Relaxed structures: SrPbTi2O6

In SrPbTi2O6, every Ti atom was replaced by Zr or Hf. Each began in the structure of SrPbTi2O6, and the atoms and the lattice relaxed within its symmetry.

SrPbZr2O6 (Pmm2), held on the lattice of SrPbTi2O6, relaxed in PBE (VASP):
{"group": "Pmm2", "cell": {"a": 3.821, "b": 7.679, "c": 4.721}, "sites": [["O", "1c", 0.5, 0, 0.5485], ["O", "1d", 0.5, 0.5, 0.5103], ["O", "2g", 0, 0.2441, 0.5314], ["O", "2h", 0.5, 0.2704, 0.9866], ["Pb", "1a", 0, 0, 0.8615], ["Sr", "1b", 0, 0.5, 0.8679], ["Zr", "2h", 0.5, 0.2502, 0.3977]]}
